Computed properties of HfZr5N5 (C2/m)

The starting structure is a calculated one from the Alexandria database (agm003674319).

r2SCAN: meta-GGA DFT (our DFT code), gave the structure
PBEsol: plane-wave DFT (our DFT code), relaxed for itself
PET-OMat-S: machine-learned potential, relaxed for itself

Computing times, on virtual CPUs of a shared AMD EPYC server
Method | k-points | One run
r2SCAN (our DFT code) | 7×7×5 | 60 s on 1 CPU
r2SCAN (VASP) | 7×7×5 | not given
PBEsol (our DFT code) | 7×7×5 | 43 s on 1 CPU
r2SCAN+SOC (our DFT code) | 7×7×5 | 72 s on 2 CPUs
HSE06 (our DFT code) | 7×7×5 | 56 s on 6 CPUs
PET-OMat-S | n/a | under 1 s on 1 CPU
One run is the wall time to compute the 11-atom cell from scratch, at fixed geometry with those k-points, plus any analysis of its bands, orbitals and charges, which differs between methods.

The density of states is a broadened average over interpolated bands, and can be 20% or more from the value at the Fermi level itself.

The crystal is monoclinic (C2/m). Its primitive cell in JSON:
{"lattice_angstrom": [[5.1275, -2.2943, -0.0002], [5.1275, 2.2943, -0.0002], [-2.062, 0.0, 6.1179]], "species": ["N", "N", "N", "N", "N", "Zr", "Zr", "Zr", "Zr", "Zr", "Hf"], "fractional": [[0.5, 0.5, 0.0], [0.1619, 0.1619, 0.3257], [0.8381, 0.8381, 0.6743], [0.164, 0.164, 0.8383], [0.836, 0.836, 0.1617], [0.0, 0.0, 0.5], [0.3252, 0.3252, 0.6671], [0.6748, 0.6748, 0.3329], [0.3297, 0.3297, 0.1622], [0.6703, 0.6703, 0.8378], [0.0, 0.0, 0.0]]}

At 0 K, PBEsol finds no imaginary vibration at the zone centre.

Formation energy (eV/atom): r2SCAN gives −1.795, PBEsol gives −1.791, PET-OMat-S gives −1.684
Volume per atom (Å³): r2SCAN gives 13.09, PBEsol gives 12.80, PET-OMat-S gives 13.16
Bulk modulus (GPa): PBEsol gives 238, PET-OMat-S gives 214
Density of states within 0.4 eV of E_F (states/eV per atom): r2SCAN gives 0.36, PBEsol gives 0.37

It has no band gap in r2SCAN, and the states at the Fermi level are mainly Zr d. It has none in HSE06 either.